Relaxed structures: BaCo2Ga5

In BaCo2Ga5, every Co atom was replaced by Fe, Ni or Ru. Each began in the structure of BaCo2Ga5, and the atoms and the lattice relaxed within its symmetry.

BaCo2Ga5 (Immm), relaxed in PBEsol (GPAW):
{"group": "Immm", "cell": {"a": 4.058, "b": 6.893, "c": 10.359}, "sites": [["Ba", "2a", 0, 0, 0], ["Co", "4j", 0, 0.5, 0.2184], ["Ga", "2d", 0, 0.5, 0], ["Ga", "8l", 0, 0.1923, 0.3277]]}

BaFe2Ga5 (Immm), spin-polarized, relaxed in PBEsol (GPAW):
{"group": "Immm", "cell": {"a": 4.057, "b": 6.984, "c": 10.36}, "sites": [["Ba", "2a", 0, 0, 0], ["Fe", "4j", 0, 0.5, 0.2226], ["Ga", "2d", 0, 0.5, 0], ["Ga", "8l", 0, 0.1907, 0.3311]]}

BaNi2Ga5 (Immm), relaxed in PBEsol (GPAW):
{"group": "Immm", "cell": {"a": 4.06, "b": 6.971, "c": 10.081}, "sites": [["Ba", "2a", 0, 0, 0], ["Ga", "2d", 0, 0.5, 0], ["Ga", "8l", 0, 0.1915, 0.3353], ["Ni", "4j", 0, 0.5, 0.2261]]}

BaRu2Ga5 (Immm), relaxed in PBEsol (GPAW):
{"group": "Immm", "cell": {"a": 4.048, "b": 7.151, "c": 10.636}, "sites": [["Ba", "2a", 0, 0, 0], ["Ga", "2d", 0, 0.5, 0], ["Ga", "8l", 0, 0.1953, 0.3411], ["Ru", "4j", 0, 0.5, 0.225]]}

BaRu2Ga5 (Immm), held on the lattice of BaCo2Ga5, relaxed in r2SCAN (VASP):
{"group": "Immm", "cell": {"a": 4.086, "b": 6.879, "c": 10.603}, "sites": [["Ba", "2a", 0, 0, 0], ["Ga", "2d", 0, 0.5, 0], ["Ga", "8l", 0, 0.1937, 0.3448], ["Ru", "4j", 0, 0.5, 0.2247]]}

BaRu2Ga5 (Immm), held on the lattice of BaCo2Ga5, relaxed in PBEsol (GPAW):
{"group": "Immm", "cell": {"a": 4.058, "b": 6.893, "c": 10.359}, "sites": [["Ba", "2a", 0, 0, 0], ["Ga", "2d", 0, 0.5, 0], ["Ga", "8l", 0, 0.1938, 0.3485], ["Ru", "4j", 0, 0.5, 0.2288]]}
